Relaxed structures: CrB2

The amount of Sn in CrB2 was varied, by putting it in place of one Cr atom in cells of 54, 24 and 12 atoms. In each cell the atoms and the lattice relaxed.

CrB2 (P6/mmm), spin-polarized, relaxed in HSE12s (our DFT code):
{"group": "P6/mmm", "cell": {"a": 2.983, "c": 3.132}, "sites": [["B", "2d", "1/3", "2/3", 0.5], ["Cr", "1a", 0, 0, 0]]}

Sn substituting for Cr in CrB2 (P6/mmm), 5.56% Sn, spin-polarized, relaxed in r2SCAN (our DFT code):
{"group": "R-3m", "cell": {"a": 8.968, "c": 18.743}, "sites": [["B", "18h", 0.1082, 0.5541, 0.578], ["B", "18h", 0.1083, 0.5541, 0.7554], ["B", "18h", 0.1105, 0.5553, 0.9177], ["B", "18h", 0.1106, 0.2211, 0.583], ["B", "18h", 0.1108, 0.2217, 0.7496], ["B", "18h", 0.1111, 0.5555, 0.083], ["Cr", "3b", 0, 0, 0.5], ["Cr", "6c", 0, 0, 0.1727], ["Cr", "6c", 0, 0, 0.3344], ["Cr", "18f", 0, 0.3313, 0], ["Cr", "18g", 0, 0.3318, 0.5], ["Sn", "3a", 0, 0, 0]]}

Sn substituting for Cr in CrB2 (P6/mmm), 5.56% Sn, spin-polarized, relaxed in PBEsol (our DFT code) (doubtful):
{"group": "R-3m", "cell": {"a": 8.877, "c": 18.209}, "sites": [["B", "18h", 0.1088, 0.5544, 0.7557], ["B", "18h", 0.1093, 0.5546, 0.9176], ["B", "18h", 0.1093, 0.5546, 0.5764], ["B", "18h", 0.11, 0.555, 0.4165], ["B", "18h", 0.1105, 0.2211, 0.5848], ["B", "18h", 0.1108, 0.2215, 0.4154], ["Cr", "3b", 0, 0, 0.5], ["Cr", "6c", 0, 0, 0.1775], ["Cr", "6c", 0, 0, 0.3315], ["Cr", "18f", 0, 0.3345, 0], ["Cr", "18g", 0, 0.3239, 0.5], ["Sn", "3a", 0, 0, 0]]}

Sn substituting for Cr in CrB2 (P6/mmm), 5.56% Sn, spin-polarized, relaxed in HSE06 (our DFT code):
{"group": "R-3m", "cell": {"a": 8.972, "c": 18.833}, "sites": [["B", "18h", 0.1077, 0.5538, 0.5785], ["B", "18h", 0.1078, 0.5539, 0.7553], ["B", "18h", 0.1106, 0.2211, 0.583], ["B", "18h", 0.1107, 0.2214, 0.7498], ["B", "18h", 0.1107, 0.5554, 0.9174], ["B", "18h", 0.111, 0.5555, 0.083], ["Cr", "3b", 0, 0, 0.5], ["Cr", "6c", 0, 0, 0.1713], ["Cr", "6c", 0, 0, 0.3338], ["Cr", "18f", 0, 0.3315, 0], ["Cr", "18g", 0, 0.3321, 0.5], ["Sn", "3a", 0, 0, 0]]}

Sn substituting for Cr in CrB2 (P6/mmm), 5.56% Sn, spin-polarized, relaxed in HSE12s (our DFT code):
{"group": "R-3m", "cell": {"a": 8.977, "c": 19.073}, "sites": [["B", "18h", 0.1077, 0.5539, 0.7547], ["B", "18h", 0.1078, 0.5539, 0.5789], ["B", "18h", 0.1107, 0.2214, 0.5829], ["B", "18h", 0.1107, 0.2214, 0.7498], ["B", "18h", 0.1109, 0.5554, 0.9174], ["B", "18h", 0.1111, 0.5555, 0.083], ["Cr", "3b", 0, 0, 0.5], ["Cr", "6c", 0, 0, 0.1708], ["Cr", "6c", 0, 0, 0.3337], ["Cr", "18f", 0, 0.3325, 0], ["Cr", "18g", 0, 0.3324, 0.5], ["Sn", "3a", 0, 0, 0]]}

Sn substituting for Cr in CrB2 (P6/mmm), 12.5% Sn, spin-polarized, relaxed in r2SCAN (our DFT code):
{"group": "P6/mmm", "cell": {"a": 5.996, "c": 6.399}, "sites": [["B", "4h", "1/3", "2/3", 0.2536], ["B", "12o", 0.1687, 0.3374, 0.2647], ["Cr", "1b", 0, 0, 0.5], ["Cr", "3f", 0, 0.5, 0], ["Cr", "3g", 0, 0.5, 0.5], ["Sn", "1a", 0, 0, 0]]}

Sn substituting for Cr in CrB2 (P6/mmm), 12.5% Sn, spin-polarized, relaxed in PBEsol (our DFT code):
{"group": "P6/mmm", "cell": {"a": 5.944, "c": 6.242}, "sites": [["B", "4h", "1/3", "2/3", 0.25], ["B", "12o", 0.1686, 0.3372, 0.2646], ["Cr", "1b", 0, 0, 0.5], ["Cr", "3f", 0, 0.5, 0], ["Cr", "3g", 0, 0.5, 0.5], ["Sn", "1a", 0, 0, 0]]}

Sn substituting for Cr in CrB2 (P6/mmm), 12.5% Sn, spin-polarized, relaxed in HSE06 (our DFT code):
{"group": "P6/mmm", "cell": {"a": 6.0, "c": 6.43}, "sites": [["B", "4h", "1/3", "2/3", 0.2542], ["B", "12o", 0.1688, 0.3376, 0.2637], ["Cr", "1b", 0, 0, 0.5], ["Cr", "3f", 0, 0.5, 0], ["Cr", "3g", 0, 0.5, 0.5], ["Sn", "1a", 0, 0, 0]]}

Sn substituting for Cr in CrB2 (P6/mmm), 12.5% Sn, spin-polarized, relaxed in HSE12s (our DFT code):
{"group": "P6/mmm", "cell": {"a": 6.011, "c": 6.515}, "sites": [["B", "4h", "1/3", "2/3", 0.2574], ["B", "12o", 0.1689, 0.3379, 0.2633], ["Cr", "1b", 0, 0, 0.5], ["Cr", "3f", 0, 0.5, 0], ["Cr", "3g", 0, 0.5, 0.5], ["Sn", "1a", 0, 0, 0]]}

Sn substituting for Cr in CrB2 (P6/mmm), 25% Sn, spin-polarized, relaxed in r2SCAN (our DFT code):
{"group": "Fmmm", "cell": {"a": 6.034, "b": 6.735, "c": 10.487}, "sites": [["B", "16j", 0.25, 0.25, 0.0861], ["B", "16m", 0, 0.2414, 0.331], ["Cr", "4b", 0, 0, 0.5], ["Cr", "8d", 0.25, 0, 0.25], ["Sn", "4a", 0, 0, 0]]}

Sn substituting for Cr in CrB2 (P6/mmm), 25% Sn, spin-polarized, relaxed in PBEsol (our DFT code):
{"group": "Fmmm", "cell": {"a": 6.001, "b": 6.574, "c": 10.382}, "sites": [["B", "16j", 0.25, 0.25, 0.0863], ["B", "16m", 0, 0.2385, 0.3314], ["Cr", "4b", 0, 0, 0.5], ["Cr", "8d", 0.25, 0, 0.25], ["Sn", "4a", 0, 0, 0]]}

Sn substituting for Cr in CrB2 (P6/mmm), 25% Sn, spin-polarized, relaxed in LDA (GPAW) (doubtful):
{"group": "Fmmm", "cell": {"a": 5.928, "b": 6.478, "c": 10.231}, "sites": [["B", "16j", 0.25, 0.25, 0.0862], ["B", "16m", 0, 0.2382, 0.3317], ["Cr", "4b", 0, 0, 0.5], ["Cr", "8d", 0.25, 0, 0.25], ["Sn", "4a", 0, 0, 0]]}

Sn substituting for Cr in CrB2 (P6/mmm), 25% Sn, spin-polarized, relaxed in HSE06 (our DFT code):
{"group": "Fmmm", "cell": {"a": 6.06, "b": 6.761, "c": 10.55}, "sites": [["B", "16j", 0.25, 0.25, 0.0863], ["B", "16m", 0, 0.2452, 0.3307], ["Cr", "4b", 0, 0, 0.5], ["Cr", "8d", 0.25, 0, 0.25], ["Sn", "4a", 0, 0, 0]]}

Sn substituting for Cr in CrB2 (P6/mmm), 25% Sn, spin-polarized, relaxed in HSE12s (our DFT code) (doubtful):
{"group": "Fmmm", "cell": {"a": 6.059, "b": 6.986, "c": 10.701}, "sites": [["B", "16j", 0.25, 0.25, 0.0843], ["B", "16m", 0, 0.2476, 0.331], ["Cr", "4b", 0, 0, 0.5], ["Cr", "8d", 0.25, 0, 0.25], ["Sn", "4a", 0, 0, 0]]}
